Relaxed structures: La2RuAlO6

Hydrostatic pressure was applied to La2RuAlO6. The atoms and the lattice relaxed at each pressure.

La2RuAlO6 (P4/mmm), at 1.5 GPa, spin-polarized, relaxed in PBEsol (VASP):
{"group": "P4/mmm", "cell": {"a": 3.844, "c": 7.675}, "sites": [["Al", "1a", 0, 0, 0], ["La", "2h", 0.5, 0.5, 0.2469], ["O", "2e", 0, 0.5, 0.5], ["O", "2f", 0, 0.5, 0], ["O", "2g", 0, 0, 0.2394], ["Ru", "1b", 0, 0, 0.5]]}

La2RuAlO6 (P4/mmm), at 4.5 GPa, spin-polarized, relaxed in PBEsol (VASP):
{"group": "P4/mmm", "cell": {"a": 3.827, "c": 7.639}, "sites": [["Al", "1a", 0, 0, 0], ["La", "2h", 0.5, 0.5, 0.247], ["O", "2e", 0, 0.5, 0.5], ["O", "2f", 0, 0.5, 0], ["O", "2g", 0, 0, 0.2393], ["Ru", "1b", 0, 0, 0.5]]}
